Relaxed structures: Hf2Si

In Hf2Si, one Si atom in 8 was replaced by W or Ir. All runs used one cell of 24 atoms, in which the atoms and the lattice relaxed.

W substituting for Si in Hf2Si (I4/mcm), 1 in 8, relaxed in r2SCAN (VASP):
{"group": "I422", "cell": {"a": 9.245, "c": 10.51}, "sites": [["Hf", "16k", 0.0901, 0.2503, 0.3704], ["Hf", "16k", 0.0925, 0.2507, 0.8759], ["Si", "2a", 0, 0, 0], ["Si", "4c", 0, 0.5, 0], ["Si", "4d", 0, 0.5, 0.25], ["Si", "4e", 0, 0, 0.2473], ["W", "2b", 0, 0, 0.5]]}

W substituting for Si in Hf2Si (I4/mcm), 1 in 8, relaxed in PBEsol (VASP):
{"group": "I422", "cell": {"a": 9.183, "c": 10.46}, "sites": [["Hf", "16k", 0.0902, 0.2502, 0.3707], ["Hf", "16k", 0.0924, 0.2506, 0.8759], ["Si", "2a", 0, 0, 0], ["Si", "4c", 0, 0.5, 0], ["Si", "4d", 0, 0.5, 0.25], ["Si", "4e", 0, 0, 0.2474], ["W", "2b", 0, 0, 0.5]]}

W substituting for Si in Hf2Si (I4/mcm), 1 in 8, relaxed in SG4 (VASP):
{"group": "I422", "cell": {"a": 9.196, "c": 10.469}, "sites": [["Hf", "16k", 0.0901, 0.2503, 0.3707], ["Hf", "16k", 0.0922, 0.2505, 0.876], ["Si", "2a", 0, 0, 0], ["Si", "4c", 0, 0.5, 0], ["Si", "4d", 0, 0.5, 0.25], ["Si", "4e", 0, 0, 0.2476], ["W", "2b", 0, 0, 0.5]]}

Ir substituting for Si in Hf2Si (I4/mcm), 1 in 8, relaxed in r2SCAN (VASP):
{"group": "I422", "cell": {"a": 9.24, "c": 10.456}, "sites": [["Hf", "16k", 0.0921, 0.2498, 0.3726], ["Hf", "16k", 0.0923, 0.2487, 0.8749], ["Ir", "2b", 0, 0, 0.5], ["Si", "2a", 0, 0, 0], ["Si", "4c", 0, 0.5, 0], ["Si", "4d", 0, 0.5, 0.25], ["Si", "4e", 0, 0, 0.2514]]}

Ir substituting for Si in Hf2Si (I4/mcm), 1 in 8, relaxed in PBEsol (VASP):
{"group": "I422", "cell": {"a": 9.174, "c": 10.417}, "sites": [["Hf", "16k", 0.0919, 0.2497, 0.3726], ["Hf", "16k", 0.0923, 0.2488, 0.875], ["Ir", "2b", 0, 0, 0.5], ["Si", "2a", 0, 0, 0], ["Si", "4c", 0, 0.5, 0], ["Si", "4d", 0, 0.5, 0.25], ["Si", "4e", 0, 0, 0.2509]]}

Ir substituting for Si in Hf2Si (I4/mcm), 1 in 8, relaxed in SG4 (VASP):
{"group": "I422", "cell": {"a": 9.186, "c": 10.423}, "sites": [["Hf", "16k", 0.0917, 0.2497, 0.3727], ["Hf", "16k", 0.0921, 0.2488, 0.875], ["Ir", "2b", 0, 0, 0.5], ["Si", "2a", 0, 0, 0], ["Si", "4c", 0, 0.5, 0], ["Si", "4d", 0, 0.5, 0.25], ["Si", "4e", 0, 0, 0.2511]]}
